Relaxed structures: MnFePtNi

In MnFePtNi, every Ni atom was replaced by Co or Pd. Each began in the structure of MnFePtNi, and the atoms and the lattice relaxed within its symmetry.

MnFePtNi (Pmmm), spin-polarized, relaxed in PBEsol (VASP):
{"group": "Pmmm", "cell": {"a": 3.639, "b": 3.661, "c": 3.679}, "sites": [["Fe", "1a", 0, 0, 0], ["Mn", "1f", 0.5, 0.5, 0], ["Ni", "1g", 0, 0.5, 0.5], ["Pt", "1d", 0.5, 0, 0.5]]}

MnFePtCo (Pmmm), spin-polarized, relaxed in PBEsol (VASP):
{"group": "Pmmm", "cell": {"a": 3.594, "b": 3.649, "c": 3.657}, "sites": [["Co", "1d", 0.5, 0, 0.5], ["Fe", "1a", 0, 0, 0], ["Mn", "1g", 0, 0.5, 0.5], ["Pt", "1f", 0.5, 0.5, 0]]}

MnFePtPd (Pmmm), spin-polarized, relaxed in PBEsol (VASP):
{"group": "Pmmm", "cell": {"a": 3.666, "b": 3.828, "c": 3.849}, "sites": [["Fe", "1a", 0, 0, 0], ["Mn", "1g", 0, 0.5, 0.5], ["Pd", "1d", 0.5, 0, 0.5], ["Pt", "1f", 0.5, 0.5, 0]]}

MnFePtPd (Pmmm), held on the lattice of MnFePtNi, spin-polarized, relaxed in PBEsol (VASP):
{"group": "Pmmm", "cell": {"a": 3.639, "b": 3.662, "c": 3.679}, "sites": [["Fe", "1a", 0, 0, 0], ["Mn", "1f", 0.5, 0.5, 0], ["Pd", "1g", 0, 0.5, 0.5], ["Pt", "1d", 0.5, 0, 0.5]]}
